Computed properties of Be3MnCoZn3 (P-4m2)

The starting structure is that of Be3Mn (Pm-3m), with half of the Mn replaced by Co and half of the Be replaced by Zn in one ordered arrangement.

LDA: plane-wave DFT (GPAW), gave the structure
MACE-MPA-0: machine-learned potential, relaxed for itself
r2SCAN: meta-GGA DFT (VASP), at the LDA geometry

Computing times, on virtual CPUs of a shared server
Method | k-points | One run
LDA (GPAW) | 11×11×6 | 2.2 min on 8 CPUs
r2SCAN (VASP) | 11×11×6 | not given
MACE-MPA-0 | n/a | under 1 s on 1 CPU
One run is the wall time to compute the 8-atom cell from scratch, at fixed geometry with those k-points, plus any analysis of its bands, orbitals and charges, which differs between methods.

The density of states is a broadened average over interpolated bands, and can be 20% or more from the value at the Fermi level itself. The formation energy's elemental references include antiferromagnetic fcc Mn. Bulk Be3MnCoZn3 was computed with parallel spins. At its relaxed geometry under LDA, one antiparallel start ends about 100 meV per magnetic atom higher, and no other order was tried. The k-mesh alone can make changes of about 3% in the density of states, so its trend here is hardly resolved.

data_Be3MnCoZn3
_symmetry_space_group_name_H-M 'P-4m2'
_symmetry_Int_Tables_number 115
_cell_length_a 3.489
_cell_length_b 3.489
_cell_length_c 6.707
_cell_angle_alpha 90
_cell_angle_beta 90
_cell_angle_gamma 90
loop_
_atom_site_label
_atom_site_fract_x
_atom_site_fract_y
_atom_site_fract_z
Be1 0.5 0.5 0
Be2 0.5 0 0.2344
Mn1 0 0 0.5
Co1 0 0 0
Zn1 0 0.5 0.2369
Zn2 0.5 0.5 0.5

Property | Method and value
Formation energy (eV/atom) | LDA gives −0.019, MACE-MPA-0 gives −0.017
Spin moment per atom (μB) | LDA gives 0.20, r2SCAN gives 0.44
Volume per atom (Å³) | LDA gives 10.21, MACE-MPA-0 gives 11.07
Bulk modulus (GPa) | MACE-MPA-0 gives 137
Density of states at E_F (states/eV per atom) | LDA gives 0.50, r2SCAN gives 0.40

It has no band gap in LDA, and the states at the Fermi level are mainly Mn d and Co d.

At 0 K, MACE-MPA-0 finds no imaginary vibration in a supercell of 64 atoms.